C2H6Cl2STe (P21)

This crystal was built from C2H6Cl2SSe (P21) by replacing Se by Te.

Method
The geometry is from HSE06+D3 (VASP, 520 eV cutoff) under symmetry constraints. Values from r2SCAN+D3(BJ) (our DFT code) and the machine-learned potential SevenNet-l3i5+D3(BJ) follow a separate relaxation.

Computing times, on virtual CPUs of a shared AMD EPYC server
Method | k-points | One run
HSE06+D3 (VASP) | 2×2×2 | not given
r2SCAN+D3(BJ) (our DFT code) | 4×3×3 | 92 s on 1 CPU
GLLB-SC (GPAW) | 4×3×3 | not given
mBEEF (VASP) | 4×3×3 | not given
HSEsol (VASP) | 2×2×2 | not given
HSE06+BSE (VASP) | 4×4×3 | not given
SevenNet-l3i5+D3(BJ) | n/a | 1.2 s on 1 CPU
One run is the wall time to compute the 24-atom cell from scratch, at fixed geometry with those k-points, plus any analysis of its bands, orbitals and charges, which differs between methods. Semilocal runs correct the energies, forces and stresses of HSE06+D3 (VASP) for a coarse k-mesh, and a single run's time leaves them out. The time of a method with +BSE in its name includes its semilocal bands and screening, but not the run whose gap it borrows.

Spin-orbit coupling is left out of the properties listed below, though the crystal holds Te. The formation energy's elemental references include diamond-cubic C and the S8 molecule. HSE06+D3 (VASP): In tests on layered crystals, this functional mostly had a layer's own lattice within 1%, but put the layers 2 to 3% too far apart. The HSE06+D3 k-mesh is coarse, which can put its gap about 0.1 eV off.

Properties
Property | HSE06+D3 | r2SCAN+D3(BJ) | SevenNet-l3i5+D3(BJ)
Band gap (eV) | 3.33 | 2.54 | n/a
Formation energy (eV/atom) | n/a | −0.332 | −0.313
Volume per atom (Å³) | 15.57 | 15.07 | 14.67
Harmonic-mean electron mass (m_e) | n/a | 2.316 | n/a

In HSE06+D3 the gap is indirect. Excitons were added by the Bethe-Salpeter equation (HSE06+BSE, in VASP), on r2SCAN bands moved rigidly to the gap of HSE06+D3. In tests, such excitons' binding energies lay 10 to 90% above those of published calculations. The ions are held still. In a polar crystal their screening weakens the real binding, at times severalfold if it is well under 1 eV. HSE06's gap is often 1 to 3 eV too narrow in a wide-gap crystal, and about 1 eV in a thin film, which puts the excitons too low by as much, and an index up to 15% too high. In HSE06+BSE, the lowest direct exciton's binding energy is 1.52 eV and the lowest bright exciton's energy is 2.70 eV. The binding energy counts from the smallest direct gap, and that exciton is dark or weak.

Stability
At 0 K, rVV10 in our DFT code finds no imaginary vibration at the zone centre.

Structure
data_C2H6Cl2STe
_symmetry_space_group_name_H-M 'P21'
_symmetry_Int_Tables_number 4
_cell_length_a 6.713
_cell_length_b 6.899
_cell_length_c 8.154
_cell_angle_alpha 90
_cell_angle_beta 98.23
_cell_angle_gamma 90
loop_
_atom_site_label
_atom_site_fract_x
_atom_site_fract_y
_atom_site_fract_z
H1 0.0881 0.3294 0.8931
H2 0.3458 0.2874 0.8741
H3 0.2086 0.1085 0.9715
H4 0.0881 0.401 0.1991
H5 0.1682 0.4385 0.4156
H6 0.2111 0.6229 0.2712
C1 0.1998 0.2195 0.8758
C2 0.1098 0.5075 0.2985
S1 0.1248 0.1167 0.6761
Cl1 0.7274 0.2222 0.0744
Cl2 0.6096 0.4924 0.638
Te1 0.6471 0.3322 0.344